Relaxed structures: SiGeC14

Biaxial strain was applied to SiGeC14 in the (100) plane. Positive strain is tensile. Indices refer to the conventional cell of the ordered crystal (Imm2). The atoms and the rest of the lattice relaxed, so that the only stress is the imposed one.

SiGeC14 (Imm2), -0.75% biaxial strain in the (100) plane, relaxed in PBE (VASP):
{"group": "Imm2", "cell": {"a": 5.388, "b": 5.417, "c": 7.709}, "sites": [["C", "2a", 0, 0, 0.1309], ["C", "2b", 0, 0.5, 0.6292], ["C", "4c", 0.2451, 0, 0.4753], ["C", "4c", 0.2493, 0.5, 0.5033], ["C", "4d", 0, 0.2255, 0.261], ["C", "4d", 0, 0.2691, 0.7578], ["C", "8e", 0.249, 0.2397, 0.3737], ["Ge", "2b", 0, 0.5, 0.1262], ["Si", "2a", 0, 0, 0.6239]]}

SiGeC14 (Imm2), +0.75% biaxial strain in the (100) plane, relaxed in PBE (VASP):
{"group": "Imm2", "cell": {"a": 5.366, "b": 5.499, "c": 7.825}, "sites": [["C", "2a", 0, 0, 0.3709], ["C", "2b", 0, 0.5, 0.8691], ["C", "4c", 0.2455, 0.5, 0.5252], ["C", "4c", 0.2493, 0, 0.4954], ["C", "4d", 0, 0.231, 0.2425], ["C", "4d", 0, 0.2747, 0.7391], ["C", "8e", 0.2492, 0.2625, 0.6267], ["Ge", "2a", 0, 0, 0.8725], ["Si", "2b", 0, 0.5, 0.376]]}

SiGeC14 (Imm2), +1.5% biaxial strain in the (100) plane, relaxed in PBE (VASP):
{"group": "Imm2", "cell": {"a": 5.356, "b": 5.539, "c": 7.884}, "sites": [["C", "2a", 0, 0, 0.371], ["C", "2b", 0, 0.5, 0.8691], ["C", "4c", 0.2456, 0.5, 0.5255], ["C", "4c", 0.2494, 0, 0.4947], ["C", "4d", 0, 0.2311, 0.2426], ["C", "4d", 0, 0.2748, 0.7392], ["C", "8e", 0.2493, 0.2636, 0.627], ["Ge", "2a", 0, 0, 0.872], ["Si", "2b", 0, 0.5, 0.376]]}

SiGeC14 (Imm2), +1.5% biaxial strain in the (100) plane, other dimensions held, relaxed in PBE (VASP):
{"group": "Imm2", "cell": {"a": 5.377, "b": 5.539, "c": 7.884}, "sites": [["C", "2a", 0, 0, 0.3709], ["C", "2b", 0, 0.5, 0.869], ["C", "4c", 0.2455, 0.5, 0.5253], ["C", "4c", 0.2493, 0, 0.4948], ["C", "4d", 0, 0.231, 0.2426], ["C", "4d", 0, 0.2747, 0.7392], ["C", "8e", 0.2492, 0.2635, 0.627], ["Ge", "2a", 0, 0, 0.8723], ["Si", "2b", 0, 0.5, 0.3761]]}
